Crystal record: Rh3Al2In (P4/mmm)

Rh3Al2In was modelled from Rh3Zn2In (P4/mmm) by replacing Zn by Al.

How was it computed?
We optimised the atoms and lattice with plane-wave r2SCAN in our DFT code, keeping the symmetry. For comparison we relaxed it with PBEsol (our DFT code).

Computing times, on virtual CPUs of a shared AMD EPYC server
Method | k-points | One run
r2SCAN (our DFT code) | 13×13×4 | 41 s on 1 CPU
PBEsol (our DFT code) | 13×13×4 | 28 s on 1 CPU
MS-PBEl (VASP) | 13×13×4 | not given
r2SCAN+D3(BJ) (our DFT code) | 13×13×4 | 22 s on 1 CPU
HSE06 (our DFT code) | 11×11×3 | 41 s on 4 CPUs
HSE12s (our DFT code) | 11×11×3 | 44 s on 4 CPUs
One run is the wall time to compute the 6-atom cell from scratch, at fixed geometry with those k-points, plus any analysis of its bands, orbitals and charges, which differs between methods.

The plasma energy is the unscreened one, from the bands' slopes on the Fermi surface, which was sampled on a fine grid of its own, and not on the k-mesh. It is not the plasmon's energy, which is shifted by transitions between bands. Among metals that have been measured, Drude fits to optical data mostly come within 10% of such values for simple and noble metals. They are up to about 40% lower for transition metals and their compounds, and lower still for strongly correlated ones. The mean over directions is a root mean square. The resistivity is only the part that phonons cause in a perfect, ordered crystal, by the Boltzmann equation with harmonic phonons and no thermal expansion. In tests, half of 74 compounds measured 1.1 to 2 times r2SCAN's value, or 1.2 to 2.1 times PBEsol's, in part from their defects. A quarter measured more, carbides often several times as much, and a few about a third less than was computed. The mean over directions is the inverse of the mean conductivity, and is near a polycrystal's value.

Where are the atoms?
{"space_group": "P4/mmm (No. 123)", "abc_angstrom": [2.98, 2.98, 9.671], "angles": [90, 90, 90], "sites": [["Al", "2h", 0.5, 0.5, 0.157], ["Rh", "1a", 0, 0, 0], ["Rh", "2g", 0, 0, 0.3063], ["In", "1d", 0.5, 0.5, 0.5]]}

What is known of its stability?
At 0 K, r2SCAN finds no imaginary vibration in a supercell of 192 atoms.

What does the calculation predict?
Method | Formation energy (eV/atom) | Volume per atom (Å³) | Resistivity from phonons at 300 K (mean over directions), in μΩ cm | Drude plasma energy (mean over directions), in eV
r2SCAN | −0.938 | 14.31 | 6.18 | 5.03
PBEsol | −0.864 | 14.18 | 6.15 | 4.97

It has no band gap in r2SCAN, and the states at the Fermi level are mainly Rh d. It has none in HSE06 or HSE12s either.